Relaxed structures: Zr15TaHg16

A second Ta atom was put on Zr sites at different distances from the first, in Ta-doped ZrHg. All runs used one cell of 32 atoms, in which the atoms and the lattice relaxed.

Zr15TaHg16 (I4/mmm), relaxed in r2SCAN:
{"group": "I4/mmm", "cell": {"a": 8.871, "c": 17.085}, "sites": [["Hg", "16n", 0, 0.2477, 0.1254], ["Hg", "16n", 0, 0.2496, 0.3761], ["Ta", "2a", 0, 0, 0], ["Zr", "2b", 0, 0, 0.5], ["Zr", "4c", 0, 0.5, 0], ["Zr", "4d", 0, 0.5, 0.25], ["Zr", "4e", 0, 0, 0.2501], ["Zr", "8f", 0.25, 0.25, 0.25], ["Zr", "8h", 0.2423, 0.2423, 0]]}

Zr15TaHg16 (I4/mmm), relaxed in PBEsol:
{"group": "I4/mmm", "cell": {"a": 8.78, "c": 16.894}, "sites": [["Hg", "16n", 0, 0.2476, 0.1252], ["Hg", "16n", 0, 0.2498, 0.3761], ["Ta", "2a", 0, 0, 0], ["Zr", "2b", 0, 0, 0.5], ["Zr", "4c", 0, 0.5, 0], ["Zr", "4d", 0, 0.5, 0.25], ["Zr", "4e", 0, 0, 0.2507], ["Zr", "8f", 0.25, 0.25, 0.25], ["Zr", "8h", 0.2433, 0.2433, 0]]}

Zr7TaHg8 (Fmmm), close pair, relaxed in r2SCAN:
{"group": "Fmmm", "cell": {"a": 12.406, "b": 12.561, "c": 17.109}, "sites": [["Hg", "16m", 0, 0.1225, 0.1255], ["Hg", "16m", 0, 0.1248, 0.3772], ["Hg", "32p", 0.249, 0.1236, 0.1243], ["Ta", "8g", 0.117, 0, 0], ["Zr", "8g", 0.1317, 0, 0.5], ["Zr", "16l", 0.125, 0.25, 0.25], ["Zr", "16n", 0.1251, 0, 0.2504], ["Zr", "16o", 0.1248, 0.2426, 0]]}

Zr7TaHg8 (Fmmm), close pair, relaxed in PBEsol:
{"group": "Fmmm", "cell": {"a": 12.211, "b": 12.516, "c": 16.917}, "sites": [["Hg", "16m", 0, 0.1224, 0.1254], ["Hg", "16m", 0, 0.1249, 0.3771], ["Hg", "32p", 0.2489, 0.1236, 0.1242], ["Ta", "8g", 0.118, 0, 0], ["Zr", "8g", 0.1309, 0, 0.5], ["Zr", "16l", 0.125, 0.25, 0.25], ["Zr", "16n", 0.125, 0, 0.2507], ["Zr", "16o", 0.1249, 0.2436, 0]]}

Zr7TaHg8 (I4/mmm), middle pair, relaxed in r2SCAN:
{"group": "I4/mmm", "cell": {"a": 8.831, "c": 17.111}, "sites": [["Hg", "8i", 0, 0.2492, 0], ["Hg", "8j", 0, 0.2448, 0.5], ["Hg", "16n", 0, 0.2476, 0.2484], ["Ta", "4e", 0, 0, 0.3741], ["Zr", "4e", 0, 0, 0.1248], ["Zr", "8g", 0, 0.5, 0.125], ["Zr", "16m", 0.2423, 0.2423, 0.3749]]}

Zr7TaHg8 (I4/mmm), middle pair, relaxed in PBEsol:
{"group": "I4/mmm", "cell": {"a": 8.745, "c": 16.912}, "sites": [["Hg", "8i", 0, 0.2495, 0], ["Hg", "8j", 0, 0.2445, 0.5], ["Hg", "16n", 0, 0.2478, 0.2485], ["Ta", "4e", 0, 0, 0.3735], ["Zr", "4e", 0, 0, 0.1245], ["Zr", "8g", 0, 0.5, 0.1248], ["Zr", "16m", 0.2432, 0.2432, 0.3749]]}

Zr7TaHg8 (C2/m), far pair, relaxed in r2SCAN:
{"group": "C2/m", "cell": {"a": 10.578, "b": 12.537, "c": 5.285, "beta": 107.92}, "sites": [["Hg", "4h", 0, 0.1227, 0.5], ["Hg", "4h", 0, 0.3753, 0.5], ["Hg", "8j", 0.2496, 0.3763, 0.0049], ["Ta", "2a", 0, 0, 0], ["Zr", "2b", 0, 0.5, 0], ["Zr", "4f", 0.25, 0.25, 0.5], ["Zr", "4g", 0, 0.2422, 0], ["Zr", "4i", 0.243, 0, 0.4846]]}

Zr7TaHg8 (C2/m), far pair, relaxed in PBEsol:
{"group": "C2/m", "cell": {"a": 10.44, "b": 12.501, "c": 5.217, "beta": 108.33}, "sites": [["Hg", "4h", 0, 0.1225, 0.5], ["Hg", "4h", 0, 0.3752, 0.5], ["Hg", "8j", 0.2498, 0.3764, 0.0049], ["Ta", "2a", 0, 0, 0], ["Zr", "2b", 0, 0.5, 0], ["Zr", "4f", 0.25, 0.25, 0.5], ["Zr", "4g", 0, 0.2433, 0], ["Zr", "4i", 0.2443, 0, 0.4856]]}
